Computed properties of LiAgF2 (Cm)

The starting structure is that of LiF (Fm-3m), with 1/2 of the Li replaced by Ag in one ordered arrangement.

Method
The geometry is from PBEsol (VASP, 520 eV cutoff) under symmetry constraints. Values from the machine-learned potential PET-MAD-S 1.6 follow a separate relaxation.

Computing times, on virtual CPUs of a shared server
Method | k-points | One run
PBEsol (VASP) | 10×10×10 | 2.7 min on 8 CPUs
PET-MAD-S 1.6 | n/a | under 1 s on 1 CPU
One run is the wall time to compute the 12-atom cell from scratch, at fixed geometry with those k-points, plus any analysis of its bands, orbitals and charges, which differs between methods.

A machine-learned potential finds that this structure, once disturbed, distorts and gains at least 7 meV per atom.

Structure
The crystal is monoclinic (Cm). Its primitive cell in extended XYZ format, in Å:
12
Lattice="0 -2.8561 0 -5.2846 1.428 0.0003 -1.1346 1.428 -9.1269" pbc="T T T"
Li -3.679 0 -7.393
Li -1.057 0 -6.022
Li -2.75 0 -1.143
F -2.305 1.428 -6.787
F -4.969 0 -5.962
F -1.712 0 -4.231
F -3.874 -1.428 -1.942
F -1.424 -1.428 -1.015
F -4.448 1.428 -8.457
Ag -6.366 0 -8.865
Ag -3.615 1.428 -4.489
Ag -5.526 0 -3.017

Li has 5 F at 1.90 to 2.07 Å.

Properties
Property | PBEsol | PET-MAD-S 1.6
Band gap (eV) | 0.86 | n/a
Formation energy (eV/atom) | −1.892 | −2.131
Volume per atom (Å³) | 11.48 | 11.60
Bulk modulus (GPa) | n/a | 65
Harmonic-mean electron mass (m_e) | 0.739 | n/a

In PBEsol the gap is indirect; the valence edge is mainly Ag d and F p; the conduction edge is mainly Ag s, Ag d and F p.

Stability
At 0 K, PET-MAD-S 1.6 finds no imaginary vibration in a supercell of 24 atoms.